Relaxed structures: KTaN2

In KTaN2, one N atom in 16 was replaced by C or O. All runs used one cell of 32 atoms, in which the atoms and the lattice relaxed.

C substituting for N in KTaN2 (I-42d), 1 in 16, spin-polarized, relaxed in r2SCAN:
32
Lattice="5.8529 -5.8296 -0.0459 5.8529 5.8296 -0.0459 -5.9216 0 8.7606" pbc="T T T"
K 5.823 -5.811 -0.019
N 2.287 -1.404 0.943
N 8.118 -1.449 1.008
N 3.663 1.489 1.042
N 9.402 1.471 1.063
K 5.834 -2.886 2.102
Ta 2.989 -0.01 2.079
Ta 8.75 -0.006 2.12
K 5.882 2.951 2.126
N 4.374 -0.694 3.217
N 7.29 0.629 3.211
N -1.499 -0.694 3.296
C 1.437 0.592 3.257
K 2.846 -2.878 4.341
Ta 5.83 -0.006 4.302
Ta -0.114 -0.01 4.434
K 2.894 2.944 4.365
N 6.463 -1.449 5.413
N 5.179 1.471 5.359
N -0.788 1.489 5.472
N 0.588 -1.404 5.57
K 2.905 0.018 6.486
Ta -0.079 2.927 6.54
Ta -0.039 -2.941 6.558
K -3.005 -0.016 6.655
N 1.42 -3.606 7.631
N -1.523 -2.349 7.637
N 1.386 2.224 7.597
N -1.523 3.609 7.637
K -0.041 -0.016 8.619
Ta -2.968 2.927 8.734
Ta 2.845 2.889 8.67

C substituting for N in KTaN2 (I-42d), 1 in 16, spin-polarized, relaxed in PBEsol:
32
Lattice="5.8131 -5.7926 -0.0382 5.8131 5.7926 -0.0382 -5.87 0 8.7514" pbc="T T T"
K 5.789 -5.774 -0.003
N 2.252 -1.404 0.96
N 8.036 -1.442 1.024
N 3.652 1.484 1.052
N 9.363 1.453 1.061
K 5.796 -2.879 2.125
Ta 2.967 -0.01 2.087
Ta 8.692 -0.005 2.128
K 5.843 2.934 2.132
N 4.348 -0.704 3.23
N 7.245 0.657 3.22
N -1.484 -0.704 3.285
C 1.432 0.599 3.258
K 2.834 -2.859 4.345
Ta 5.798 -0.005 4.311
Ta -0.104 -0.01 4.429
K 2.881 2.914 4.353
N 6.454 -1.442 5.416
N 5.127 1.453 5.378
N -0.788 1.484 5.464
N 0.612 -1.404 5.556
K 2.888 0.019 6.48
Ta -0.067 2.911 6.537
Ta -0.031 -2.923 6.557
K -2.976 -0.015 6.641
N 1.421 -3.599 7.631
N -1.503 -2.299 7.634
N 1.386 2.193 7.598
N -1.503 3.609 7.634
K -0.03 -0.015 8.626
Ta -2.939 2.911 8.73
Ta 2.839 2.87 8.672

C substituting for N in KTaN2 (I-42d), 1 in 16, spin-polarized, relaxed in r2SCAN+rVV10:
32
Lattice="5.8279 -5.8033 -0.0501 5.8279 5.8033 -0.0501 -5.9031 0 8.6995" pbc="T T T"
K 5.794 -5.784 -0.025
N 2.252 -1.392 0.926
N 8.06 -1.439 0.99
N 3.672 1.485 1.037
N 9.385 1.468 1.054
K 5.811 -2.874 2.077
Ta 2.975 -0.01 2.06
Ta 8.712 -0.006 2.099
K 5.86 2.942 2.105
N 4.354 -0.72 3.186
C 1.429 0.608 3.231
N 7.257 0.648 3.181
N -1.496 -0.72 3.276
K 2.825 -2.862 4.307
Ta 5.801 -0.006 4.263
K 2.875 2.929 4.335
Ta -0.117 -0.01 4.402
N 5.129 1.468 5.308
N 6.453 -1.439 5.372
N -0.814 1.485 5.425
N 0.606 -1.392 5.536
K 2.891 0.02 6.437
Ta -0.043 -2.927 6.509
Ta -0.084 2.913 6.49
K -2.993 -0.018 6.602
N 1.375 2.186 7.537
N 1.407 -3.617 7.575
N -1.523 -2.318 7.581
N -1.523 3.611 7.581
K -0.053 -0.018 8.56
Ta 2.826 2.876 8.603
Ta -2.962 2.913 8.672

O substituting for N in KTaN2 (I-42d), 1 in 16, relaxed in r2SCAN:
32
Lattice="5.8458 -5.8482 0.0177 5.8458 5.8482 0.0177 -5.8188 0 8.5985" pbc="T T T"
Ta 2.927 -2.917 0.013
N 2.241 -1.461 1.117
N 8.11 -1.483 1.123
N 3.587 1.43 1.069
N 9.448 1.45 1.076
Ta 2.939 -0.007 2.148
K 5.835 -2.901 2.153
Ta 8.778 0 2.174
K 5.839 2.893 2.157
N -1.438 -0.646 3.241
N 4.381 -0.646 3.231
O 1.472 0.716 3.236
N 7.317 0.665 3.253
K 2.95 -2.955 4.332
Ta 0.004 -0.007 4.323
Ta 5.856 0 4.332
K 2.954 2.947 4.336
N 0.703 -1.461 5.354
N 6.525 -1.483 5.383
N -0.644 1.43 5.402
N 5.187 1.45 5.431
Ta 0.016 -2.917 6.458
K -2.92 0.003 6.459
Ta 0.023 2.918 6.463
K 2.952 -0.006 6.559
N 1.481 -3.567 7.536
N -1.438 -2.231 7.535
N -1.438 3.589 7.535
N 1.489 2.281 7.551
K 5.864 -0.006 8.546
K 0.044 0.003 8.611
Ta -2.898 2.918 8.606

O substituting for N in KTaN2 (I-42d), 1 in 16, relaxed in PBEsol:
32
Lattice="5.7979 -5.8036 0.014 5.7979 5.8036 0.014 -5.7767 0 8.636" pbc="T T T"
Ta 2.902 -2.895 0.01
N 8.027 -1.47 1.118
N 2.202 -1.447 1.113
N 3.58 1.417 1.07
N 9.388 1.441 1.079
K 5.783 -2.87 2.146
Ta 2.909 -0.005 2.154
Ta 8.707 0 2.178
K 5.791 2.871 2.166
N 4.342 -0.663 3.238
O 1.457 0.73 3.247
N -1.427 -0.663 3.257
N 7.255 0.673 3.261
K 2.921 -2.933 4.343
Ta 0.006 -0.005 4.34
Ta 5.803 0 4.345
K 2.929 2.934 4.362
N 6.483 -1.47 5.404
N 0.713 -1.447 5.381
N -0.665 1.417 5.425
N 5.123 1.441 5.443
Ta 0.013 -2.895 6.484
K -2.899 0.003 6.491
Ta 0.017 2.894 6.489
K 2.925 -0.007 6.585
N 1.463 -3.564 7.566
N -1.431 -2.197 7.565
N 1.473 2.24 7.578
N -1.431 3.58 7.565
K 0.037 0.003 8.639
K 5.808 -0.007 8.573
Ta -2.879 2.894 8.641

O substituting for N in KTaN2 (I-42d), 1 in 16, relaxed in r2SCAN+rVV10:
32
Lattice="5.8259 -5.8251 0.0189 5.8259 5.8251 0.0189 -5.7971 0 8.5126" pbc="T T T"
Ta 2.918 -2.904 0.015
K 5.844 0.003 0.019
N 2.207 -1.455 1.11
N 8.057 -1.475 1.114
N 3.596 1.425 1.061
N 9.442 1.445 1.068
K 5.818 -2.896 2.137
Ta 2.929 -0.008 2.131
K 5.817 2.883 2.138
Ta 8.748 0.001 2.156
N -1.437 -0.67 3.211
N 4.371 -0.67 3.197
O 1.467 0.738 3.204
N 7.293 0.69 3.223
K 2.944 -2.942 4.289
Ta 0.005 -0.008 4.277
Ta 5.838 0.001 4.29
K 2.942 2.929 4.29
N 0.727 -1.455 5.298
N 6.529 -1.475 5.332
N -0.661 1.425 5.347
N 5.144 1.445 5.378
Ta 0.017 -2.904 6.393
K -2.909 0.003 6.389
Ta 0.025 2.907 6.4
K 2.94 -0.006 6.493
N 1.476 -3.576 7.461
N -1.431 -2.195 7.46
N 1.488 2.249 7.478
N -1.431 3.598 7.46
K 5.849 -0.006 8.465
Ta -2.888 2.907 8.52
